Tetragonal Ta5MoSi2 from first principles

Ta5MoSi2 was built from V5MoSi2 (P-4m2) by replacing V by Ta.

We optimised the atoms and lattice with plane-wave PBEsol in GPAW, keeping the symmetry. For comparison we relaxed it with the machine-learned potential PET-OMat-S and mBEEF (VASP).

Computing times, on virtual CPUs of a shared Intel Xeon server
Method | k-points | One run
PBEsol (GPAW) | 8×8×8 | 1.8 min on 6 CPUs
r2SCAN (VASP) | 8×8×8 | not given
mBEEF (VASP) | 8×8×8 | not given
PET-OMat-S | n/a | under 1 s on 1 CPU
PBEsol+DMFT (w2dynamics) | 8×8×8 | not given
One run is the wall time to compute the 8-atom cell from scratch, at fixed geometry with those k-points, plus any analysis of its bands, orbitals and charges, which differs between methods. DMFT's k-points and times are for primitive cells, which can have fewer atoms, and one run covers its bands and all the iterations of its loop.

Optical values are for the mean permittivity over polarisations, from direct transitions, broadened by 0.1 eV or more, and lack excitons, local fields and phonons. They have a k-mesh of their own (12×12×12), which can leave them a few per cent off. Free electrons have Gaussian fillings of 0.2 eV here, and an assumed damping of 0.1 eV. In tests on known metals, the reflectance of orange or red light was typically 5 points off, but up to 30 in coloured ones such as copper and gold. In tests on known crystals, the index and extinction at 193 nm were typically 0.1 off, and at times 0.6. mBEEF is a meta-GGA that was fitted to molecules, solids and adsorption together.

The crystal is tetragonal (P-4m2). Its primitive cell in JSON:
{"lattice_angstrom": [[5.0502, 0.0, 0.0], [0.0, 5.0502, 0.0], [0.0, 0.0, 5.0175]], "species": ["Si", "Si", "Ta", "Ta", "Ta", "Ta", "Ta", "Mo"], "fractional": [[0.0, 0.5, 0.7522], [0.5, 0.0, 0.2478], [0.0, 0.0, 0.0], [0.25, 0.5, 0.2521], [0.5, 0.75, 0.7479], [0.75, 0.5, 0.2521], [0.5, 0.25, 0.7479], [0.0, 0.0, 0.5]]}

At 0 K, PET-OMat-S finds no imaginary vibration in a supercell of 64 atoms.

Property | Method and value
Formation energy (eV/atom) | PBEsol gives −0.346, PET-OMat-S gives −0.297, mBEEF gives −0.281
Volume per atom (Å³) | PBEsol gives 16.00, PET-OMat-S gives 16.50, mBEEF gives 15.73
Reflectance at 589 nm (%) | PBEsol gives 53.3, mBEEF gives 56.0
Refractive index at 589 nm | PBEsol gives 3.70, mBEEF gives 3.92
Extinction coefficient at 193 nm | PBEsol gives 2.50, mBEEF gives 2.72
Bulk modulus (GPa) | PET-OMat-S gives 199

It has no band gap in PBEsol, and the states at the Fermi level are mainly Ta d. In VASP, PBEsol gives an extinction coefficient at 193 nm of 2.74. Dynamical mean-field theory (PBEsol+DMFT in w2dynamics; U = 3.2 eV and J = 0.53 eV on Mo d) describes the paramagnet at 600 K. Such results depend on U and J. The paramagnet is a Fermi liquid. It has a mass enhancement of 1.0 and no large unscreened d moment.